Relaxed structures: Rh3AuZn4

In Rh3AuZn4, one Au atom in 4 was replaced by Ni, Ag or Cd. All runs used one cell of 32 atoms, in which the atoms and the lattice relaxed.

Ni substituting for Au in Rh3AuZn4 (Pmmm), 1 in 4, relaxed in r2SCAN:
{"group": "Fmmm", "cell": {"a": 8.391, "b": 12.299, "c": 16.8}, "sites": [["Au", "4b", 0, 0, 0.5], ["Au", "8h", 0, 0.2452, 0.5], ["Ni", "4a", 0, 0, 0], ["Rh", "8c", 0, 0.25, 0.25], ["Rh", "8i", 0, 0, 0.248], ["Rh", "16j", 0.25, 0.25, 0.1224], ["Rh", "16n", 0.2491, 0, 0.1236], ["Zn", "16k", 0.25, 0.1257, 0.25], ["Zn", "16m", 0, 0.1227, 0.1259], ["Zn", "16m", 0, 0.1239, 0.3687], ["Zn", "16o", 0.2382, 0.1202, 0]]}

Ni substituting for Au in Rh3AuZn4 (Pmmm), 1 in 4, relaxed in PBEsol:
{"group": "Fmmm", "cell": {"a": 8.353, "b": 12.252, "c": 16.719}, "sites": [["Au", "4b", 0, 0, 0.5], ["Au", "8h", 0, 0.2446, 0.5], ["Ni", "4a", 0, 0, 0], ["Rh", "8c", 0, 0.25, 0.25], ["Rh", "8i", 0, 0, 0.2479], ["Rh", "16j", 0.25, 0.25, 0.1225], ["Rh", "16n", 0.2493, 0, 0.1238], ["Zn", "16k", 0.25, 0.1257, 0.25], ["Zn", "16m", 0, 0.1228, 0.1255], ["Zn", "16m", 0, 0.1239, 0.369], ["Zn", "16o", 0.2382, 0.1203, 0]]}

Ni substituting for Au in Rh3AuZn4 (Pmmm), 1 in 4, relaxed in r2SCAN+rVV10:
{"group": "Fmmm", "cell": {"a": 8.36, "b": 12.245, "c": 16.733}, "sites": [["Au", "4b", 0, 0, 0.5], ["Au", "8h", 0, 0.245, 0.5], ["Ni", "4a", 0, 0, 0], ["Rh", "8c", 0, 0.25, 0.25], ["Rh", "8i", 0, 0, 0.248], ["Rh", "16j", 0.25, 0.25, 0.1225], ["Rh", "16n", 0.2492, 0, 0.1237], ["Zn", "16k", 0.25, 0.1257, 0.25], ["Zn", "16m", 0, 0.1227, 0.1257], ["Zn", "16m", 0, 0.1239, 0.3689], ["Zn", "16o", 0.2382, 0.1202, 0]]}

Ni substituting for Au in Rh3AuZn4 (Pmmm), 1 in 4, relaxed in HSE06:
{"group": "Fmmm", "cell": {"a": 8.425, "b": 12.312, "c": 16.868}, "sites": [["Au", "4b", 0, 0, 0.5], ["Au", "8h", 0, 0.2453, 0.5], ["Ni", "4a", 0, 0, 0], ["Rh", "8c", 0, 0.25, 0.25], ["Rh", "8i", 0, 0, 0.2481], ["Rh", "16j", 0.25, 0.25, 0.1221], ["Rh", "16n", 0.2496, 0, 0.1234], ["Zn", "16k", 0.25, 0.1257, 0.25], ["Zn", "16m", 0, 0.1226, 0.1266], ["Zn", "16m", 0, 0.1241, 0.3684], ["Zn", "16o", 0.2386, 0.1202, 0]]}

Ag substituting for Au in Rh3AuZn4 (Pmmm), 1 in 4, relaxed in r2SCAN:
{"group": "Fmmm", "cell": {"a": 8.424, "b": 12.404, "c": 16.851}, "sites": [["Ag", "4a", 0, 0, 0], ["Au", "4b", 0, 0, 0.5], ["Au", "8h", 0, 0.2474, 0], ["Rh", "8c", 0, 0.25, 0.25], ["Rh", "8i", 0, 0, 0.2498], ["Rh", "16j", 0.25, 0.25, 0.1229], ["Rh", "16n", 0.2498, 0, 0.3771], ["Zn", "16k", 0.25, 0.1251, 0.25], ["Zn", "16m", 0, 0.1247, 0.1311], ["Zn", "16m", 0, 0.1252, 0.3693], ["Zn", "16o", 0.2488, 0.1248, 0.5]]}

Ag substituting for Au in Rh3AuZn4 (Pmmm), 1 in 4, relaxed in PBEsol:
{"group": "Fmmm", "cell": {"a": 8.384, "b": 12.355, "c": 16.764}, "sites": [["Ag", "4a", 0, 0, 0], ["Au", "4b", 0, 0, 0.5], ["Au", "8h", 0, 0.2481, 0], ["Rh", "8c", 0, 0.25, 0.25], ["Rh", "8i", 0, 0, 0.2497], ["Rh", "16j", 0.25, 0.25, 0.123], ["Rh", "16n", 0.2498, 0, 0.3769], ["Zn", "16k", 0.25, 0.1251, 0.25], ["Zn", "16m", 0, 0.1247, 0.1305], ["Zn", "16m", 0, 0.1251, 0.3697], ["Zn", "16o", 0.2493, 0.1247, 0.5]]}

Ag substituting for Au in Rh3AuZn4 (Pmmm), 1 in 4, relaxed in r2SCAN+rVV10:
{"group": "Fmmm", "cell": {"a": 8.393, "b": 12.347, "c": 16.785}, "sites": [["Ag", "4a", 0, 0, 0], ["Au", "4b", 0, 0, 0.5], ["Au", "8h", 0, 0.2476, 0], ["Rh", "8c", 0, 0.25, 0.25], ["Rh", "8i", 0, 0, 0.2498], ["Rh", "16j", 0.25, 0.25, 0.1229], ["Rh", "16n", 0.2498, 0, 0.377], ["Zn", "16k", 0.25, 0.1251, 0.25], ["Zn", "16m", 0, 0.1247, 0.1308], ["Zn", "16m", 0, 0.1251, 0.3695], ["Zn", "16o", 0.249, 0.1247, 0.5]]}

Ag substituting for Au in Rh3AuZn4 (Pmmm), 1 in 4, relaxed in HSE06:
{"group": "Fmmm", "cell": {"a": 8.46, "b": 12.419, "c": 16.92}, "sites": [["Ag", "4a", 0, 0, 0], ["Au", "4b", 0, 0, 0.5], ["Au", "8h", 0, 0.2478, 0], ["Rh", "8c", 0, 0.25, 0.25], ["Rh", "8i", 0, 0, 0.2496], ["Rh", "16j", 0.25, 0.25, 0.1225], ["Rh", "16n", 0.2496, 0, 0.3775], ["Zn", "16k", 0.25, 0.1251, 0.25], ["Zn", "16m", 0, 0.1249, 0.1315], ["Zn", "16m", 0, 0.1251, 0.3688], ["Zn", "16o", 0.2488, 0.1248, 0.5]]}

Cd substituting for Au in Rh3AuZn4 (Pmmm), 1 in 4, relaxed in r2SCAN:
{"group": "Fmmm", "cell": {"a": 8.422, "b": 12.478, "c": 16.866}, "sites": [["Au", "4b", 0, 0, 0.5], ["Au", "8h", 0, 0.2441, 0], ["Cd", "4a", 0, 0, 0], ["Rh", "8c", 0, 0.25, 0.25], ["Rh", "8i", 0, 0, 0.2505], ["Rh", "16j", 0.25, 0.25, 0.1231], ["Rh", "16n", 0.2477, 0, 0.121], ["Zn", "16k", 0.25, 0.1243, 0.25], ["Zn", "16m", 0, 0.1251, 0.3693], ["Zn", "16m", 0, 0.1262, 0.1334], ["Zn", "16o", 0.2431, 0.1276, 0.5]]}

Cd substituting for Au in Rh3AuZn4 (Pmmm), 1 in 4, relaxed in PBEsol:
{"group": "Fmmm", "cell": {"a": 8.381, "b": 12.432, "c": 16.775}, "sites": [["Au", "4b", 0, 0, 0.5], ["Au", "8h", 0, 0.2448, 0], ["Cd", "4a", 0, 0, 0], ["Rh", "8c", 0, 0.25, 0.25], ["Rh", "8i", 0, 0, 0.2505], ["Rh", "16j", 0.25, 0.25, 0.1233], ["Rh", "16n", 0.248, 0, 0.1214], ["Zn", "16k", 0.25, 0.1244, 0.25], ["Zn", "16m", 0, 0.1251, 0.3697], ["Zn", "16m", 0, 0.1261, 0.1328], ["Zn", "16o", 0.2438, 0.1274, 0.5]]}

Cd substituting for Au in Rh3AuZn4 (Pmmm), 1 in 4, relaxed in r2SCAN+rVV10:
{"group": "Fmmm", "cell": {"a": 8.39, "b": 12.422, "c": 16.797}, "sites": [["Au", "4b", 0, 0, 0.5], ["Au", "8h", 0, 0.2443, 0], ["Cd", "4a", 0, 0, 0], ["Rh", "8c", 0, 0.25, 0.25], ["Rh", "8i", 0, 0, 0.2506], ["Rh", "16j", 0.25, 0.25, 0.1232], ["Rh", "16n", 0.2478, 0, 0.1212], ["Zn", "16k", 0.25, 0.1243, 0.25], ["Zn", "16m", 0, 0.1251, 0.3696], ["Zn", "16m", 0, 0.1262, 0.1331], ["Zn", "16o", 0.2434, 0.1275, 0.5]]}

Cd substituting for Au in Rh3AuZn4 (Pmmm), 1 in 4, relaxed in HSE06:
{"group": "Fmmm", "cell": {"a": 8.461, "b": 12.489, "c": 16.938}, "sites": [["Au", "4b", 0, 0, 0.5], ["Au", "8h", 0, 0.2447, 0], ["Cd", "4a", 0, 0, 0], ["Rh", "8c", 0, 0.25, 0.25], ["Rh", "8i", 0, 0, 0.2503], ["Rh", "16j", 0.25, 0.25, 0.1225], ["Rh", "16n", 0.2476, 0, 0.1204], ["Zn", "16k", 0.25, 0.1244, 0.25], ["Zn", "16m", 0, 0.125, 0.3687], ["Zn", "16m", 0, 0.1265, 0.1338], ["Zn", "16o", 0.2432, 0.1277, 0.5]]}
